Ru6GeSi2 (P-6)

Ru6GeSi2 was built from Pd6GeSi2 (P-6; itself made from Pd2Si by substitution) by replacing Pd by Ru.

The geometry is from r2SCAN (our DFT code, 500 eV cutoff) under symmetry constraints. Values from PBEsol (our DFT code) follow a separate relaxation.

Computing times, on virtual CPUs of a shared AMD EPYC server
Method | k-points | One run
r2SCAN (our DFT code) | 6×6×10 | 69 s on 1 CPU
PBEsol (our DFT code) | 6×6×10 | 46 s on 1 CPU
rSCAN (VASP) | 6×6×10 | not given
HSE06 (our DFT code) | 6×6×10 | 56 s on 8 CPUs
HISS+SOC (our DFT code) | 6×6×10 | 6.8 min on 16 CPUs
One run is the wall time to compute the 9-atom cell from scratch, at fixed geometry with those k-points, plus any analysis of its bands, orbitals and charges, which differs between methods.

The resistivity is only the part that phonons cause in a perfect, ordered crystal, by the Boltzmann equation with harmonic phonons and no thermal expansion. In tests, half of 74 compounds measured 1.1 to 2 times r2SCAN's value, or 1.2 to 2.1 times PBEsol's, in part from their defects. A quarter measured more, carbides often several times as much, and a few about a third less than was computed. With a mean free path under about 3 nm a real metal's resistivity begins to saturate. That is left out, and may be why PBEsol puts titanium's and vanadium's about 25% high. Vanadium's is 60% high in r2SCAN, which makes its coupling too strong. The mean over directions is the inverse of the mean conductivity, and is near a polycrystal's value.

The crystal is hexagonal (P-6). Its primitive cell in POSCAR format:
Ru6GeSi2
1.0
6.1219 0 0
-3.0609 5.3017 0
0 0 3.795
Si Ge Ru
2 1 6
Direct
0.3333 0.6667 0
0 0 0.5
0.6667 0.3333 0
0.7471 0.7471 0
0.2529 0 0
0 0.2529 0
0.3926 0.4152 0.5
0.5848 0.9774 0.5
0.0226 0.6074 0.5

At 0 K, r2SCAN finds no imaginary vibration in a supercell of 144 atoms.

Method | Formation energy (eV/atom) | Volume per atom (Å³) | Resistivity from phonons at 300 K (mean over directions), in μΩ cm | Bulk modulus (GPa)
r2SCAN | −0.216 | 13.69 | 106.4 | n/a
PBEsol | −0.216 | 13.53 | 111.2 | 258

It has no band gap in r2SCAN, and the states at the Fermi level are mainly Ru d. It has none in HSE06 or HISS+SOC either. The machine-learned potential SevenNet-l3i5 has no result, as it relaxes the crystal to another structure.